Relaxed structures: LuSc3In4

In LuSc3In4, every Lu atom was replaced by Ti, Y or Hf. Each began in the structure of LuSc3In4, and the atoms and the lattice relaxed within its symmetry.

Sc3TiIn4 (I4/mmm), spin-polarized, relaxed in PBEsol:
{"group": "I4/mmm", "cell": {"a": 6.223, "c": 8.588}, "sites": [["In", "8f", 0.25, 0.25, 0.25], ["Sc", "2b", 0, 0, 0.5], ["Sc", "4c", 0, 0.5, 0], ["Ti", "2a", 0, 0, 0]]}

Sc3TiIn4 (I4/mmm), spin-polarized, relaxed in HSE06:
{"group": "I4/mmm", "cell": {"a": 6.268, "c": 8.813}, "sites": [["In", "8f", 0.25, 0.25, 0.25], ["Sc", "2b", 0, 0, 0.5], ["Sc", "4c", 0, 0.5, 0], ["Ti", "2a", 0, 0, 0]]}

YSc3In4 (I4/mmm), relaxed in PBEsol:
{"group": "I4/mmm", "cell": {"a": 6.532, "c": 8.467}, "sites": [["In", "8f", 0.25, 0.25, 0.25], ["Sc", "2b", 0, 0, 0.5], ["Sc", "4c", 0, 0.5, 0], ["Y", "2a", 0, 0, 0]]}

YSc3In4 (I4/mmm), relaxed in HSE06:
{"group": "I4/mmm", "cell": {"a": 6.58, "c": 8.645}, "sites": [["In", "8f", 0.25, 0.25, 0.25], ["Sc", "2b", 0, 0, 0.5], ["Sc", "4c", 0, 0.5, 0], ["Y", "2a", 0, 0, 0]]}

HfSc3In4 (I4/mmm), relaxed in PBEsol:
{"group": "I4/mmm", "cell": {"a": 6.332, "c": 8.504}, "sites": [["Hf", "2a", 0, 0, 0], ["In", "8f", 0.25, 0.25, 0.25], ["Sc", "2b", 0, 0, 0.5], ["Sc", "4c", 0, 0.5, 0]]}

HfSc3In4 (I4/mmm), relaxed in HSE06:
{"group": "I4/mmm", "cell": {"a": 6.377, "c": 8.683}, "sites": [["Hf", "2a", 0, 0, 0], ["In", "8f", 0.25, 0.25, 0.25], ["Sc", "2b", 0, 0, 0.5], ["Sc", "4c", 0, 0.5, 0]]}

Sc3TiIn4 (I4/mmm), held on the lattice of LuSc3In4, spin-polarized, relaxed in r2SCAN:
{"group": "I4/mmm", "cell": {"a": 6.543, "c": 8.549}, "sites": [["In", "8f", 0.25, 0.25, 0.25], ["Sc", "2b", 0, 0, 0.5], ["Sc", "4c", 0, 0.5, 0], ["Ti", "2a", 0, 0, 0]]}

Sc3TiIn4 (I4/mmm), held on the lattice of LuSc3In4, spin-polarized, relaxed in PBEsol:
{"group": "I4/mmm", "cell": {"a": 6.491, "c": 8.415}, "sites": [["In", "8f", 0.25, 0.25, 0.25], ["Sc", "2b", 0, 0, 0.5], ["Sc", "4c", 0, 0.5, 0], ["Ti", "2a", 0, 0, 0]]}

Sc3TiIn4 (I4/mmm), held on the lattice of LuSc3In4, spin-polarized, relaxed in HSE06:
{"group": "I4/mmm", "cell": {"a": 6.548, "c": 8.595}, "sites": [["In", "8f", 0.25, 0.25, 0.25], ["Sc", "2b", 0, 0, 0.5], ["Sc", "4c", 0, 0.5, 0], ["Ti", "2a", 0, 0, 0]]}
